Crystal record: CsCoP3O9 (P1)

The starting structure is that of KNiP3O9 (R3), with Ni replaced by Co, and K replaced by Cs.

Method
VASP relaxed the atoms and the lattice in PBE+U, with PBE PAW potentials (O, P, Co, Cs_sv), a 520 eV cutoff, Gaussian smearing of 0.05 eV, U = 3.32 eV on Co d and 4×4×2 k-points along the computed cell's own vectors. r2SCAN was run once at that geometry, with no U, from the same starting spins. The spins are collinear and spin–orbit coupling is left out, so no moment has an orbital part. An atom's moment is the part within a sphere round it, so the atoms' moments needn't add up to the cell's. In a test, such moments on V to Ni lay typically 0.2 to 0.4 μB from measured ordered moments. In a test, a search of spin orders like the one below ended with antiparallel spins for three in four known antiferromagnets, and with parallel ones for seven in eight ferromagnets.

Computing times, on virtual CPUs of a shared Intel Xeon server
Method | k-points | Work | Runs | Total CPU time
PBE+U (VASP) | 4×4×2 | 1 cell of 28 atoms, relaxed | 10 | 32 h
r2SCAN (VASP) | 4×4×2 | 1 cell of 28 atoms, fixed geometry | 1 | 13 h
A total includes any relaxation, mostly from another method's geometry, and further runs for band edges, spin states, other properties or references, whose cells and meshes can differ.

The relaxed crystal lies within 0.1 Å of the higher symmetry R3. In a test of crystals so near a higher symmetry, about one in twenty had stopped over 1 meV per atom short of its minimum. The PBE+U formation energy is against the pure elements, each relaxed by the same method but with no U on Co. It includes the fitted corrections of Wang et al. (2021) that the Materials Project uses: −0.687 eV for each O and −1.638 eV for each Co. In a test on known compounds, such values lay typically 0.05 eV per atom from measured enthalpies, and over 0.18 in one case of ten. It doesn't show whether the crystal is stable against other compounds.

Structure
The crystal is triclinic (P1). Its 28-atom cell in POSCAR format:
CsCoP3O9
1.0
5.2325 -3.0261 -2.4915
-5.2364 -3.0248 -2.5012
-0.0099 6.0407 -9.9732
O P Co Cs
18 6 2 2
Direct
0.5445 0.8279 0.538
0.8252 0.5396 0.5414
0.3916 0.3974 0.6831
0.3724 0.9985 0.6873
0.1584 0.8475 0.5283
0.5318 0.2152 0.843
0.9657 0.6862 0.9782
0.6919 0.9859 0.9717
0.1245 0.1062 0.832
0.0445 0.3279 0.038
0.3252 0.0396 0.0414
0.8916 0.8974 0.1831
0.8724 0.4985 0.1873
0.6584 0.3475 0.0283
0.0318 0.7152 0.343
0.4657 0.1862 0.4782
0.1919 0.4859 0.4717
0.6245 0.6062 0.332
0.4039 0.9721 0.5498
0.5453 0.1251 0.9766
0.3388 0.1905 0.7608
0.9039 0.4721 0.0498
0.0453 0.6251 0.4766
0.8388 0.6905 0.2608
0.0068 0.0077 0.0078
0.5068 0.5077 0.5078
0.7562 0.7572 0.7591
0.2562 0.2572 0.2591

Spin moments in μB, in the same order of atoms:
PBE+U: −0.02 −0.02 −0.02 0.00 0.00 0.00 0.02 0.02 0.02 0.02 0.02 0.02 0.00 0.00 0.00 −0.02 −0.02 −0.02 −0.01 0.01 0.00 0.01 −0.01 0.00 2.78 −2.78 0.00 0.00
r2SCAN: −0.03 −0.03 −0.02 0.00 0.00 0.00 0.03 0.03 0.02 0.03 0.03 0.02 0.00 0.00 0.00 −0.03 −0.03 −0.02 −0.01 0.01 0.00 0.01 −0.01 0.00 2.75 −2.75 0.00 0.00

Results
Net spin moment of the 28-atom cell: PBE+U gives 0.00 μB, r2SCAN gives 0.00 μB
Formation energy: PBE+U gives −2.530 eV/atom
Volume: PBE+U gives 16.92 Å³ per atom

In PBE+U the state given has antiparallel spins that cancel, and a gap at the computed k-points. Its spins started with sizes of 4 μB on Co. The cell was doubled to hold this order. The crystal was first relaxed from a start with parallel spins, and two other patterns of signs were then tried at that geometry. The lower lay 16 meV per atom of Co below the first state, so it was relaxed in its turn and is the one given. The first had parallel spins, with a net moment of 6.00 μB for this cell. An order that wasn't tried may lie lower. The relaxation kept the symmetry of the atoms and their starting spins. Any distortions of under 0.02 Å were then averaged out. The crystal started in the space group R3 and ended in P1. That change may belong to this one state at 0 K, and need not be seen in a sample.